Relaxed structures: MnTe

Biaxial strain was applied to MnTe in the (0001) plane. Positive strain is tensile. The atoms and the rest of the lattice relaxed, so that the only stress is the imposed one.

MnTe (P63/mmc), -1% biaxial strain in the (0001) plane, spin-polarized, relaxed in PBE (GPAW):
{"group": "P6_3/mmc", "cell": {"a": 4.046, "c": 6.46}, "sites": [["Mn", "2a", 0, 0, 0], ["Te", "2c", "1/3", "2/3", 0.25]]}

MnTe (P63/mmc), -2% biaxial strain in the (0001) plane, spin-polarized, relaxed in PBE (GPAW):
{"group": "P6_3/mmc", "cell": {"a": 4.005, "c": 6.516}, "sites": [["Mn", "2a", 0, 0, 0], ["Te", "2c", "1/3", "2/3", 0.25]]}

MnTe (P63/mmc), -3% biaxial strain in the (0001) plane, spin-polarized, relaxed in PBE (GPAW):
{"group": "P6_3/mmc", "cell": {"a": 3.964, "c": 6.571}, "sites": [["Mn", "2a", 0, 0, 0], ["Te", "2c", "1/3", "2/3", 0.25]]}

MnTe (P63/mmc), -3% biaxial strain in the (0001) plane, other dimensions held, spin-polarized, relaxed in PBE (GPAW):
{"group": "P6_3/mmc", "cell": {"a": 3.964, "c": 6.403}, "sites": [["Mn", "2a", 0, 0, 0], ["Te", "2c", "1/3", "2/3", 0.25]]}
